Computed properties of AuAg5Zn6 (Cmmm)

The starting structure is a calculated one from the Alexandria database (agm003677110).

Method
Our DFT code relaxed the cell in r2SCAN, with our DFT code's soft PAW datasets, plane waves to 500 eV, Gaussian smearing of 0.1 eV. A copy was also relaxed with PBEsol (our DFT code) and the machine-learned potential PET-OMat-S.

Computing times, on virtual CPUs of a shared AMD EPYC server
Method | k-points | One run
r2SCAN (our DFT code) | 8×8×6 | 1.7 min on 2 CPUs
r2SCAN (VASP) | 8×8×6 | not given
PBEsol (our DFT code) | 8×8×6 | 1.9 min on 1 CPU
r2SCAN+D3(BJ) (our DFT code) | 8×8×6 | 1.8 min on 1 CPU
HSE06 (our DFT code) | 8×8×6 | 3.8 min on 16 CPUs
PET-OMat-S | n/a | under 1 s on 1 CPU
One run is the wall time to compute the 12-atom cell from scratch, at fixed geometry with those k-points, plus any analysis of its bands, orbitals and charges, which differs between methods.

The density of states is a broadened average over interpolated bands, and can be 20% or more from the value at the Fermi level itself.

Structure
data_AuAg5Zn6
_symmetry_space_group_name_H-M 'Cmmm'
_symmetry_Int_Tables_number 65
_cell_length_a 4.424
_cell_length_b 13.239
_cell_length_c 6.357
_cell_angle_alpha 90
_cell_angle_beta 90
_cell_angle_gamma 90
loop_
_atom_site_label
_atom_site_fract_x
_atom_site_fract_y
_atom_site_fract_z
Zn1 0 0.5 0.2546
Zn2 0 0.1649 0.2491
Ag1 0 0 0
Ag2 0 0.3335 0
Ag3 0 0.3292 0.5
Au1 0 0 0.5

Stability
At 0 K, PET-OMat-S finds a vibration that is very soft or unstable.

Properties
Formation energy (eV/atom): r2SCAN gives −0.070, PBEsol gives −0.098, PET-OMat-S gives −0.089
Volume per atom (Å³): r2SCAN gives 15.51, PBEsol gives 15.18, PET-OMat-S gives 16.15
Bulk modulus (GPa): PBEsol gives 120, PET-OMat-S gives 88
Density of states within 0.4 eV of E_F (states/eV per atom): r2SCAN gives 0.23, PBEsol gives 0.24
Highest phonon at Γ (cm⁻¹): PBEsol gives 179, PET-OMat-S gives 164

It has no band gap in r2SCAN. It has none in HSE06 either.